YPt2Sb2 (I4/mmm)

YPt2Sb2 was modelled from YPt2Si2 (I4/mmm) by replacing Si by Sb.

How was it computed?
The geometry is from PBE (VASP, 450 eV cutoff) under symmetry constraints. Values from the machine-learned potential PET-OMat-S follow a separate relaxation.

Computing times, on virtual CPUs of a shared server
Method | k-points | One run
PBE (VASP) | 9×9×9 | 2 min on 1 CPU
MS2 (VASP) | 9×9×9 | 12 min on 1 CPU
PET-OMat-S | n/a | under 1 s on 1 CPU
One run is the wall time to compute the 5-atom cell from scratch, at fixed geometry with those k-points, plus any analysis of its bands, orbitals and charges, which differs between methods.

A machine-learned potential finds that this structure, once disturbed, distorts and gains at least 120 meV per atom. The density of states is a broadened average over interpolated bands, and can be 20% or more from the value at the Fermi level itself.

Where are the atoms?
The crystal is tetragonal (I4/mmm). Its primitive cell in extended XYZ format, in Å:
5
Lattice="-4.8046 0 0 0 4.8046 0 2.4023 -2.4023 -5.0336" pbc="T T T"
Sb 0 0 -3.634
Sb -2.402 2.402 -1.4
Y 0 0 0
Pt -2.402 0 -2.517
Pt 0 2.402 -2.517

What does the calculation predict?
Property | PBE | PET-OMat-S
Formation energy (eV/atom) | −0.556 | −0.571
Volume per atom (Å³) | 23.24 | 23.20
Density of states at E_F (states/eV per atom) | 0.36 | n/a

It has no band gap in PBE.

What is known of its stability?
At 0 K, PET-OMat-S finds it unstable, with imaginary vibration at the zone centre (down to 77i cm⁻¹).